Relaxed structures: NbRu3O8

One point defect at a time was put into NbRu3O8: Ru vacancy (site 1 of 2); Ru vacancy (site 2 of 2). The perfect cell has 24 atoms. Its lattice was held, and the atoms relaxed.

A neutral Ru vacancy (site 1 of 2) in NbRu3O8 (Cmmm), 24-atom cell, relaxed in PBE (VASP):
23
Lattice="0 6.6845 0 -6.7859 0 0 3.393 -3.3422 5.8202" pbc="T T T"
Nb 0 0 0.08
O -5.51 0 1.477
O -1.276 0 1.477
O -4.778 3.342 1.464
O -2.008 3.342 1.464
Ru 0 3.342 1.557
O 0 1.914 2.928
O 0 4.771 2.928
O -3.393 -1.477 3.043
Ru 0 0 2.965
O -3.393 1.477 3.043
Ru -3.393 3.342 2.954
Ru -3.393 0 4.214
Ru 0 3.342 4.302
O -1.464 0 4.355
O 1.464 0 4.355
O -1.983 3.342 4.408
O 1.983 3.342 4.408
O 0 -1.927 5.554
O 0 1.927 5.554
O -3.393 -1.251 5.801
Nb 0 0 5.78
O -3.393 1.251 5.801

A neutral Ru vacancy (site 2 of 2) in NbRu3O8 (Cmmm), 24-atom cell, relaxed in PBE (VASP):
{"group": "Immm", "cell": {"a": 6.684, "b": 6.786, "c": 11.64}, "sites": [["Nb", "4i", 0, 0, 0.2312], ["O", "4e", 0.2176, 0.5, 0.5], ["O", "4f", 0.2056, 0.5, 0], ["O", "8l", 0, 0.2002, 0.3781], ["O", "8l", 0, 0.2156, 0.1341], ["O", "8m", 0.1905, 0.5, 0.2562], ["Ru", "2c", 0, 0, 0.5], ["Ru", "4j", 0, 0.5, 0.1246], ["Ru", "4j", 0, 0.5, 0.3937]]}
